Relaxed structures: HfSi2

In HfSi2, one Si atom in 20 (next to 4 Hf and 4 Si) was replaced by Ga, Sn or Sb. All runs used one cell of 30 atoms, in which the atoms and the lattice relaxed.

HfSi2 (C2/c), relaxed in r2SCAN:
{"group": "C2/c", "cell": {"a": 3.657, "b": 14.592, "c": 3.641, "beta": 90.02}, "sites": [["Hf", "4e", 0, 0.1058, 0.25], ["Si", "4e", 0, 0.2503, 0.75], ["Si", "4e", 0, 0.4467, 0.25]]}

HfSi2 (C2/c), relaxed in HSE06:
{"group": "C2/c", "cell": {"a": 3.665, "b": 14.587, "c": 3.636, "beta": 90.02}, "sites": [["Hf", "4e", 0, 0.1059, 0.75], ["Si", "4e", 0, 0.2504, 0.25], ["Si", "4e", 0, 0.446, 0.75]]}

Ga substituting for Si (next to 4 Hf and 4 Si) in HfSi2 (C2/c), 1 in 20, relaxed in r2SCAN:
30
Lattice="-3.6654 0 -7.28 7.3302 0 -3.6397 1.8327 -7.3076 3.64" pbc="T T T"
Hf 3.663 -1.519 -8.161
Hf 1.829 -5.764 -6.367
Hf 5.498 -5.769 -6.37
Si 0.001 -3.662 -6.373
Si 3.669 -3.659 -6.369
Si -1.844 -0.794 -6.361
Si 1.829 -0.774 -6.367
Si 5.498 -0.761 -6.37
Si 3.657 -6.542 -4.56
Si 5.486 -3.649 -4.559
Hf 3.664 -1.545 -4.551
Si 0.008 -6.542 -4.54
Si -1.821 -3.649 -4.541
Si 1.832 -3.647 -4.55
Hf 0 -1.545 -4.549
Hf 1.835 -5.764 -2.732
Hf 5.468 -5.79 -2.733
Si -0.004 -3.659 -2.731
Si 3.663 -3.662 -2.726
Ga 7.33 -3.66 -2.73
Si 1.836 -0.774 -2.733
Si 5.509 -0.794 -2.738
Si 0.002 -6.508 -0.905
Si 3.665 -6.53 -0.91
Si 7.329 -6.508 -0.915
Si 1.842 -3.648 -0.918
Si 5.488 -3.648 -0.901
Hf 0.002 -1.519 -0.939
Hf 3.665 -1.541 -0.91
Hf 1.862 -5.79 0.914

Ga substituting for Si (next to 4 Hf and 4 Si) in HfSi2 (C2/c), 1 in 20, relaxed in PBEsol:
30
Lattice="-3.6583 0 -7.2698 7.3163 0 -3.6348 1.8291 -7.1863 3.6349" pbc="T T T"
Hf 3.656 -1.481 -8.15
Hf 1.826 -5.682 -6.359
Hf 5.487 -5.688 -6.361
Si 0 -3.6 -6.363
Si 3.661 -3.599 -6.361
Si -1.842 -0.812 -6.353
Si 1.825 -0.791 -6.357
Si 5.487 -0.778 -6.361
Si 3.651 -6.403 -4.553
Si 5.477 -3.589 -4.553
Si 0.007 -6.403 -4.534
Si -1.819 -3.589 -4.535
Si 1.829 -3.587 -4.544
Hf 0 -1.505 -4.542
Hf 3.658 -1.505 -4.545
Hf 1.832 -5.682 -2.728
Hf 5.459 -5.705 -2.73
Si -0.003 -3.599 -2.726
Si 3.658 -3.6 -2.724
Ga 7.316 -3.597 -2.726
Si 1.834 -0.791 -2.73
Si 5.5 -0.812 -2.734
Si 0.002 -6.371 -0.903
Si 3.658 -6.392 -0.909
Si 7.314 -6.371 -0.914
Si 1.838 -3.588 -0.917
Si 5.478 -3.588 -0.9
Hf 0.002 -1.481 -0.937
Hf 3.658 -1.501 -0.909
Hf 1.857 -5.705 0.912

Ga substituting for Si (next to 4 Hf and 4 Si) in HfSi2 (C2/c), 1 in 20, relaxed in HSE06:
30
Lattice="-3.6745 0 -7.2737 7.3477 0 -3.6362 1.8372 -7.305 3.6369" pbc="T T T"
Hf 3.671 -1.519 -8.152
Hf 1.833 -5.761 -6.362
Hf 5.511 -5.768 -6.364
Si 0.002 -3.662 -6.368
Si 3.678 -3.659 -6.363
Si -1.849 -0.804 -6.356
Si 1.833 -0.783 -6.361
Si 5.511 -0.769 -6.364
Si 3.665 -6.53 -4.556
Si 5.498 -3.647 -4.556
Si 0.008 -6.53 -4.536
Si -1.824 -3.647 -4.536
Si 1.837 -3.645 -4.546
Hf 0 -1.545 -4.545
Hf 3.673 -1.545 -4.547
Hf 1.84 -5.761 -2.73
Hf 5.48 -5.787 -2.731
Si -0.005 -3.659 -2.729
Si 3.671 -3.662 -2.724
Ga 7.348 -3.66 -2.727
Si 1.84 -0.783 -2.731
Si 5.523 -0.804 -2.736
Si 0.002 -6.494 -0.903
Si 3.674 -6.518 -0.909
Si 7.346 -6.494 -0.915
Si 1.848 -3.646 -0.919
Si 5.5 -3.646 -0.899
Hf 0.002 -1.519 -0.94
Hf 3.674 -1.541 -0.909
Hf 1.868 -5.787 0.913

Sn substituting for Si (next to 4 Hf and 4 Si) in HfSi2 (C2/c), 1 in 20, relaxed in r2SCAN:
30
Lattice="-3.6853 0 -7.3235 7.3692 0 -3.6611 1.8426 -7.3337 3.6618" pbc="T T T"
Hf 3.679 -1.504 -8.185
Hf 1.837 -5.783 -6.407
Hf 5.527 -5.786 -6.407
Si -0.016 -3.674 -6.385
Si 3.662 -3.669 -6.423
Si -1.851 -0.777 -6.399
Si 1.827 -0.784 -6.403
Si 5.527 -0.764 -6.407
Si 5.456 -3.66 -4.659
Si 0.016 -6.564 -4.567
Si 3.668 -6.564 -4.586
Si 1.842 -3.662 -4.577
Hf 0.002 -1.552 -4.572
Hf 3.682 -1.552 -4.582
Si -1.772 -3.66 -4.495
Hf 5.47 -5.83 -2.753
Si 3.7 -3.674 -2.769
Si 1.857 -0.784 -2.751
Si 5.535 -0.777 -2.755
Hf 1.847 -5.783 -2.746
Si 0.022 -3.669 -2.731
Sn 7.369 -3.672 -2.746
Si 1.925 -3.665 -0.982
Hf 0.005 -1.504 -0.969
Si 3.685 -6.567 -0.915
Si 0.003 -6.542 -0.908
Si 7.366 -6.542 -0.922
Hf 3.685 -1.549 -0.915
Si 5.444 -3.665 -0.848
Hf 1.899 -5.83 0.922

Sn substituting for Si (next to 4 Hf and 4 Si) in HfSi2 (C2/c), 1 in 20, relaxed in PBEsol:
30
Lattice="-3.6778 0 -7.3084 7.3549 0 -3.6539 1.8389 -7.2182 3.6542" pbc="T T T"
Hf 3.671 -1.468 -8.17
Hf 1.834 -5.706 -6.394
Hf 5.516 -5.711 -6.395
Si -0.018 -3.614 -6.37
Si 3.652 -3.613 -6.413
Si -1.846 -0.792 -6.386
Si 1.822 -0.799 -6.389
Si 5.516 -0.781 -6.395
Si 5.448 -3.602 -4.65
Si 0.016 -6.431 -4.558
Si 3.661 -6.431 -4.577
Si 1.839 -3.605 -4.568
Hf 0.002 -1.514 -4.561
Hf 3.675 -1.514 -4.574
Si -1.771 -3.602 -4.485
Si 3.695 -3.614 -2.765
Hf 1.843 -5.706 -2.741
Hf 5.461 -5.748 -2.747
Si 0.025 -3.613 -2.722
Sn 7.355 -3.613 -2.74
Si 1.855 -0.799 -2.746
Si 5.523 -0.792 -2.749
Si 1.922 -3.608 -0.979
Hf 0.006 -1.468 -0.965
Si 0.004 -6.413 -0.906
Si 3.677 -6.435 -0.913
Si 7.351 -6.413 -0.921
Hf 3.677 -1.51 -0.913
Si 5.433 -3.608 -0.848
Hf 1.893 -5.748 0.92

Sn substituting for Si (next to 4 Hf and 4 Si) in HfSi2 (C2/c), 1 in 20, relaxed in HSE06:
30
Lattice="-3.6927 0 -7.3138 7.3851 0 -3.6568 1.8463 -7.33 3.6569" pbc="T T T"
Hf 3.687 -1.506 -8.175
Hf 1.842 -5.779 -6.4
Hf 5.539 -5.783 -6.399
Si -0.015 -3.673 -6.376
Si 3.67 -3.669 -6.415
Si -1.854 -0.787 -6.39
Si 1.831 -0.794 -6.394
Si 5.539 -0.774 -6.399
Si 5.469 -3.656 -4.653
Si 0.017 -6.55 -4.561
Si 3.676 -6.55 -4.581
Si 1.846 -3.659 -4.571
Hf 0.002 -1.553 -4.566
Hf 3.69 -1.553 -4.576
Si -1.777 -3.656 -4.49
Si 3.708 -3.673 -2.766
Si 5.547 -0.787 -2.752
Hf 1.85 -5.779 -2.743
Hf 5.483 -5.824 -2.75
Si 0.022 -3.669 -2.727
Sn 7.385 -3.673 -2.743
Si 1.861 -0.794 -2.748
Si 1.928 -3.661 -0.979
Hf 0.006 -1.506 -0.967
Si 3.693 -6.553 -0.914
Si 0.003 -6.528 -0.906
Si 7.382 -6.528 -0.922
Hf 3.693 -1.548 -0.914
Si 5.457 -3.661 -0.849
Hf 1.902 -5.824 0.922

Sb substituting for Si (next to 4 Hf and 4 Si) in HfSi2 (C2/c), 1 in 20, relaxed in r2SCAN:
30
Lattice="-3.6858 0 -7.3216 7.3782 0 -3.6642 1.8429 -7.3437 3.6608" pbc="T T T"
Hf 3.685 -1.521 -8.196
Hf 1.842 -5.787 -6.41
Hf 5.535 -5.786 -6.41
Si -0.021 -3.679 -6.375
Si 3.658 -3.674 -6.433
Si -1.842 -0.766 -6.403
Si 1.83 -0.789 -6.405
Si 5.535 -0.777 -6.41
Si 5.448 -3.662 -4.682
Si 0.014 -6.566 -4.573
Si 3.678 -6.566 -4.582
Si 1.846 -3.667 -4.578
Hf 0.003 -1.555 -4.569
Hf 3.688 -1.555 -4.586
Si -1.756 -3.662 -4.473
Hf 5.486 -5.819 -2.752
Si 3.712 -3.679 -2.78
Si 5.534 -0.766 -2.752
Hf 1.85 -5.787 -2.745
Si 0.033 -3.674 -2.722
Sb 7.378 -3.677 -2.749
Si 1.862 -0.789 -2.75
Si 1.95 -3.671 -0.998
Hf 0.006 -1.521 -0.959
Si 0.002 -6.568 -0.911
Si 3.689 -6.58 -0.917
Si 7.375 -6.568 -0.923
Hf 3.689 -1.554 -0.917
Si 5.428 -3.671 -0.836
Hf 1.892 -5.819 0.919

Sb substituting for Si (next to 4 Hf and 4 Si) in HfSi2 (C2/c), 1 in 20, relaxed in PBEsol:
30
Lattice="-3.6792 0 -7.3122 7.3639 0 -3.6589 1.8396 -7.2188 3.6561" pbc="T T T"
Hf 3.677 -1.481 -8.188
Hf 1.837 -5.705 -6.401
Hf 5.524 -5.705 -6.401
Si -0.023 -3.613 -6.365
Si 3.648 -3.611 -6.427
Si -1.838 -0.78 -6.395
Si 1.825 -0.804 -6.396
Si 5.524 -0.795 -6.401
Si 5.439 -3.601 -4.677
Si 0.013 -6.425 -4.567
Si 3.671 -6.425 -4.576
Si 1.842 -3.607 -4.571
Hf 0.003 -1.513 -4.562
Hf 3.681 -1.513 -4.581
Si -1.755 -3.601 -4.466
Si 3.707 -3.613 -2.778
Hf 1.847 -5.705 -2.742
Hf 5.478 -5.733 -2.748
Si 0.036 -3.611 -2.716
Sb 7.364 -3.612 -2.745
Si 1.859 -0.804 -2.747
Si 5.522 -0.78 -2.748
Si 1.947 -3.611 -0.995
Hf 0.007 -1.481 -0.955
Si 0.003 -6.431 -0.909
Si 3.682 -6.438 -0.915
Si 7.361 -6.431 -0.922
Hf 3.682 -1.51 -0.915
Si 5.416 -3.611 -0.836
Hf 1.886 -5.733 0.917

Sb substituting for Si (next to 4 Hf and 4 Si) in HfSi2 (C2/c), 1 in 20, relaxed in HSE06:
30
Lattice="-3.6937 0 -7.3113 7.3959 0 -3.66 1.8468 -7.3358 3.6557" pbc="T T T"
Hf 3.695 -1.521 -8.187
Hf 1.847 -5.781 -6.401
Hf 5.549 -5.78 -6.402
Si -0.021 -3.675 -6.367
Si 3.667 -3.671 -6.425
Si -1.846 -0.777 -6.394
Si 1.835 -0.8 -6.397
Si 5.549 -0.788 -6.402
Si 5.462 -3.656 -4.675
Si 0.014 -6.548 -4.567
Si 3.687 -6.548 -4.576
Si 1.851 -3.661 -4.572
Hf 0.004 -1.553 -4.563
Hf 3.698 -1.553 -4.58
Si -1.761 -3.656 -4.468
Si 3.722 -3.675 -2.776
Hf 1.855 -5.781 -2.742
Hf 5.5 -5.81 -2.749
Si 0.034 -3.671 -2.718
Sb 7.396 -3.674 -2.746
Si 1.866 -0.8 -2.746
Si 5.548 -0.777 -2.749
Si 1.954 -3.666 -0.994
Hf 0.007 -1.521 -0.956
Si 0.002 -6.551 -0.909
Si 3.698 -6.561 -0.916
Si 7.393 -6.551 -0.922
Hf 3.698 -1.551 -0.916
Si 5.441 -3.666 -0.838
Hf 1.895 -5.81 0.917
